Relaxed structures: Pd5Al3

The amount of Cd in Pd5Al3 was varied, by putting it in place of one Pd atom (next to 6 Al and 7 Pd) in cells of 32 and 16 atoms. In each cell the atoms and the lattice relaxed.

Pd5Al3 (Pbam), relaxed in HISS:
{"group": "Pbam", "cell": {"a": 5.395, "b": 10.487, "c": 4.027}, "sites": [["Al", "2c", 0, 0.5, 0], ["Al", "4h", 0.1528, 0.8559, 0.5], ["Pd", "2a", 0, 0, 0], ["Pd", "4g", 0.1064, 0.2708, 0], ["Pd", "4h", 0.1842, 0.6048, 0.5]]}

Cd substituting for Pd (next to 6 Al and 7 Pd) in Pd5Al3 (Pbam), 5% Cd, relaxed in r2SCAN:
32
Lattice="-5.4097 -0.0397 -4.0555 5.4097 0.0397 -4.0555 -0.0776 -10.5837 0" pbc="T T T"
Pd 1.657 -9.447 -6.083
Al -0.911 -9.087 -6.083
Al 1.758 -6.895 -6.083
Pd -1.064 -6.376 -6.083
Cd 1.025 -4.085 -6.083
Al -1.974 -3.785 -6.083
Al 0.915 -1.308 -6.083
Pd -1.675 -1.129 -6.083
Pd -2.223 -8.175 -4.089
Pd -4.932 -7.768 -4.066
Pd 2.552 -5.326 -4.082
Al 5.21 -5.292 -4.129
Pd -0.494 -2.819 -4.113
Pd 2.211 -2.446 -4.093
Al -2.682 -0.03 -4.065
Pd -0.059 -10.555 -4.035
Pd 3.186 -8.135 -4.022
Pd 0.478 -7.729 -4.045
Pd -2.857 -5.366 -4.029
Al -0.199 -5.332 -3.982
Pd 4.916 -2.779 -3.998
Pd -3.198 -2.486 -4.018
Al 2.728 0.009 -4.046
Pd 1.639 -9.458 -2.028
Al -0.932 -9.085 -2.028
Al 1.778 -6.801 -2.028
Pd -1.153 -6.475 -2.028
Pd 0.936 -4.196 -2.028
Al -1.66 -3.75 -2.028
Al 0.914 -1.527 -2.028
Pd -1.661 -1.109 -2.028
Pd -0.059 -10.555 -0.02

Cd substituting for Pd (next to 6 Al and 7 Pd) in Pd5Al3 (Pbam), 5% Cd, relaxed in PBEsol:
32
Lattice="-5.3909 -0.0352 -4.0255 5.3909 0.0352 -4.0255 -0.0687 -10.5605 0" pbc="T T T"
Pd 1.64 -9.432 -6.038
Al -0.919 -9.057 -6.038
Al 1.751 -6.886 -6.038
Pd -1.069 -6.371 -6.038
Cd 1.044 -4.083 -6.038
Al -1.938 -3.776 -6.038
Al 0.918 -1.326 -6.038
Pd -1.666 -1.125 -6.038
Pd -2.241 -8.144 -4.053
Al 5.201 -5.274 -4.091
Pd -0.442 -2.781 -4.081
Pd 2.256 -2.476 -4.06
Pd -0.067 -10.52 -4.009
Pd 3.15 -8.109 -3.998
Pd -4.939 -7.759 -4.034
Pd 0.452 -7.723 -4.017
Pd -2.846 -5.365 -4.005
Al -0.19 -5.309 -3.96
Pd 2.545 -5.33 -4.046
Pd 4.949 -2.745 -3.97
Pd -3.135 -2.511 -3.991
Al -2.686 -0.034 -4.035
Al 2.704 0.001 -4.016
Pd 1.629 -9.439 -2.013
Al -0.932 -9.056 -2.013
Al 1.762 -6.795 -2.013
Pd -1.147 -6.452 -2.013
Pd 0.949 -4.18 -2.013
Al -1.643 -3.73 -2.013
Al 0.92 -1.524 -2.013
Pd -1.651 -1.102 -2.013
Pd -0.067 -10.52 -0.017

Cd substituting for Pd (next to 6 Al and 7 Pd) in Pd5Al3 (Pbam), 5% Cd, relaxed in HSE06:
32
Lattice="-5.4211 -0.0406 -4.0573 5.4211 0.0406 -4.0573 -0.0796 -10.5775 0" pbc="T T T"
Pd 1.667 -9.459 -6.086
Al -0.872 -9.052 -6.086
Al 1.801 -6.916 -6.086
Pd -1.049 -6.351 -6.086
Cd 1.014 -4.101 -6.086
Al -2.032 -3.752 -6.086
Al 0.875 -1.316 -6.086
Pd -1.685 -1.114 -6.086
Pd -2.203 -8.187 -4.095
Pd -4.916 -7.75 -4.068
Pd 2.568 -5.303 -4.084
Al 5.216 -5.304 -4.141
Pd -0.538 -2.854 -4.124
Pd 2.17 -2.411 -4.099
Al -2.677 -0.026 -4.068
Pd -0.051 -10.558 -4.035
Pd 3.218 -8.146 -4.019
Pd 0.505 -7.71 -4.047
Pd -2.853 -5.344 -4.031
Al -0.205 -5.345 -3.974
Pd 4.884 -2.813 -3.99
Pd -3.251 -2.451 -4.016
Al 2.744 0.015 -4.046
Pd 1.651 -9.463 -2.029
Al -0.895 -9.059 -2.029
Al 1.829 -6.818 -2.029
Pd -1.151 -6.47 -2.029
Pd 0.913 -4.215 -2.029
Al -1.687 -3.72 -2.029
Al 0.873 -1.555 -2.029
Pd -1.666 -1.095 -2.029
Pd -0.051 -10.558 -0.022

Cd substituting for Pd (next to 6 Al and 7 Pd) in Pd5Al3 (Pbam), 5% Cd, relaxed in HISS:
32
Lattice="-5.4142 -0.0317 -4.0572 5.4142 0.0317 -4.0572 -0.0622 -10.5437 0" pbc="T T T"
Pd 1.692 -9.434 -6.086
Al -0.841 -9.016 -6.086
Al 1.825 -6.897 -6.086
Pd -1.022 -6.322 -6.086
Cd 1.006 -4.088 -6.086
Al -2.046 -3.726 -6.086
Al 0.857 -1.311 -6.086
Pd -1.691 -1.104 -6.086
Pd -2.165 -8.157 -4.098
Pd -4.873 -7.715 -4.067
Pd 2.591 -5.269 -4.089
Al 5.231 -5.309 -4.145
Pd -0.571 -2.87 -4.128
Pd 2.132 -2.387 -4.099
Al -2.67 -0.016 -4.068
Pd -0.03 -10.534 -4.034
Pd 3.249 -8.126 -4.016
Pd 0.541 -7.683 -4.048
Pd -2.823 -5.3 -4.026
Al -0.183 -5.341 -3.969
Pd 4.843 -2.839 -3.986
Pd -3.282 -2.418 -4.015
Al 2.744 0.015 -4.046
Pd 1.671 -9.436 -2.029
Al -0.869 -9.032 -2.029
Al 1.856 -6.798 -2.029
Pd -1.125 -6.455 -2.029
Pd 0.909 -4.205 -2.029
Al -1.691 -3.712 -2.029
Al 0.856 -1.554 -2.029
Pd -1.671 -1.094 -2.029
Pd -0.03 -10.534 -0.023

Cd substituting for Pd (next to 6 Al and 7 Pd) in Pd5Al3 (Pbam), 10% Cd, relaxed in r2SCAN:
16
Lattice="0 0 4.0556 5.458 0.1426 0 0.2792 10.6669 0" pbc="T T T"
Pd 0.044 0.057 0
Pd 3.318 2.478 0
Pd 0.564 2.913 0
Pd 2.562 5.234 0
Al 5.223 5.426 0
Pd 5.308 7.984 0
Pd 2.583 8.215 0
Al 3.059 10.705 0
Pd 1.774 1.168 2.028
Al 4.651 1.642 2.028
Al 1.881 3.712 2.028
Pd 4.374 4.303 2.028
Cd 1.267 6.574 2.028
Al 3.921 7.034 2.028
Al 1.269 9.362 2.028
Pd 4.1 9.669 2.028

Cd substituting for Pd (next to 6 Al and 7 Pd) in Pd5Al3 (Pbam), 10% Cd, relaxed in PBEsol:
16
Lattice="0 0 4.0253 5.4375 0.0957 0 0.1874 10.6326 0" pbc="T T T"
Pd 5.437 0.166 0
Pd 3.258 2.459 0
Pd 0.522 2.889 0
Pd 2.547 5.198 0
Al 5.202 5.371 0
Pd 5.257 7.948 0
Pd 2.548 8.129 0
Al 2.917 10.643 0
Pd 1.73 1.145 2.013
Al 4.598 1.606 2.013
Al 1.847 3.689 2.013
Pd 4.341 4.247 2.013
Cd 1.232 6.542 2.013
Al 3.874 6.977 2.013
Al 1.153 9.303 2.013
Pd 3.973 9.61 2.013

Cd substituting for Pd (next to 6 Al and 7 Pd) in Pd5Al3 (Pbam), 10% Cd, relaxed in HSE06:
16
Lattice="0 0 4.0598 5.4769 0.1509 0 0.2968 10.6537 0" pbc="T T T"
Pd 0.065 0.06 0
Pd 3.352 2.457 0
Pd 0.586 2.934 0
Pd 2.567 5.232 0
Al 5.206 5.42 0
Pd 5.326 7.96 0
Pd 2.584 8.22 0
Al 3.098 10.691 0
Pd 1.791 1.152 2.03
Al 4.713 1.678 2.03
Al 1.932 3.68 2.03
Pd 4.392 4.316 2.03
Cd 1.259 6.537 2.03
Al 3.914 7.079 2.03
Al 1.263 9.336 2.03
Pd 4.141 9.684 2.03

Cd substituting for Pd (next to 6 Al and 7 Pd) in Pd5Al3 (Pbam), 10% Cd, relaxed in HISS:
16
Lattice="0 0 4.0653 5.4668 0.1619 0 0.319 10.605 0" pbc="T T T"
Pd 0.089 0.054 0
Pd 3.383 2.452 0
Pd 0.624 2.925 0
Pd 2.575 5.24 0
Al 5.196 5.394 0
Pd 5.283 7.917 0
Pd 2.539 8.213 0
Al 3.14 10.65 0
Pd 1.814 1.152 2.033
Al 4.731 1.679 2.033
Al 1.961 3.669 2.033
Pd 4.41 4.305 2.033
Cd 1.222 6.499 2.033
Al 3.872 7.047 2.033
Al 1.282 9.298 2.033
Pd 4.164 9.64 2.033
